Relaxed structures: TiPt3

The outermost plane of Pt on both faces of a (111) film of TiPt3 was replaced by Ni, Pd or In. The film has 16 atoms in its cell. They relaxed, at the in-plane lattice that an earlier step gave it.

A (111) film of TiPt3, about 9 Å thick, with In for the outermost Pt, relaxed in PBEsol (VASP):
16
Lattice="5.513 0 0 -2.7565 4.7744 0 0 0 19.7526" pbc="T T F"
In 0 1.586 6.023
In -1.383 3.981 6.023
In 1.383 3.981 6.023
Ti 2.756 1.591 6.654
Pt 1.381 0.797 8.73
Pt 4.132 0.797 8.73
Pt 2.756 3.18 8.73
Ti 0 3.183 8.769
Ti 0 0 10.984
Pt 2.756 0.003 11.023
Pt 1.381 2.386 11.023
Pt 4.132 2.386 11.023
Ti 2.756 1.591 13.099
In 0 1.596 13.729
In -1.374 3.976 13.729
In 1.374 3.976 13.729
